Cubic Ti4Co4Sb3As from first principles

This crystal was modelled from TiCoSb (F-43m) by replacing 25% of the Sb by As in an ordered pattern.

Structure relaxed by PBE in the program VASP. Relaxed separately: the machine-learned potential MACE-MPA-0+D3(BJ) and PBEsol (our DFT code).

Computing times, on virtual CPUs of a shared Intel Xeon (Granite Rapids) server
Method | k-points | One run
PBE (VASP) | 4×4×4 | not given
PBEsol (our DFT code) | 4×4×4 | 24 s on 1 CPU
MACE-MPA-0+D3(BJ) | n/a | under 1 s on 1 CPU
One run is the wall time to compute the 12-atom cell from scratch, at fixed geometry with those k-points, plus any analysis of its bands, orbitals and charges, which differs between methods.

The properties listed below are for a state with no moment on Co.

The crystal is cubic (P-43m). Its primitive cell in JSON:
{"lattice_angstrom": [[0.0, 0.0, 5.8237], [5.8237, 0.0, 0.0], [0.0, 5.8237, 0.0]], "species": ["Ti", "Ti", "Ti", "Ti", "Co", "Co", "Co", "Co", "As", "Sb", "Sb", "Sb"], "fractional": [[0.0, 0.0, 0.0], [0.0, 0.5, 0.5], [0.5, 0.0, 0.5], [0.5, 0.5, 0.0], [0.7445, 0.7445, 0.7445], [0.7445, 0.2555, 0.2555], [0.2555, 0.7445, 0.2555], [0.2555, 0.2555, 0.7445], [0.5, 0.5, 0.5], [0.5, 0.0, 0.0], [0.0, 0.5, 0.0], [0.0, 0.0, 0.5]]}

At 0 K, PBE finds no imaginary vibration at the zone centre. Its PBE energy of mixing from TiCoSb and TiCoAs in the F-43m structure is +22 meV/atom.

Band gap (eV): PBE gives 1.08, PBEsol gives 1.14
Formation energy (eV/atom): PBE gives −0.682, MACE-MPA-0+D3(BJ) gives −0.719, PBEsol gives −0.742
Volume per atom (Å³): PBE gives 16.46, MACE-MPA-0+D3(BJ) gives 15.99, PBEsol gives 15.86
Bulk modulus (GPa): PBE gives 145, MACE-MPA-0+D3(BJ) gives 192, PBEsol gives 161

In PBE the gap is direct in this ordered cell; the valence edge is mainly Ti d; the conduction edge is mainly Co d and Ti d.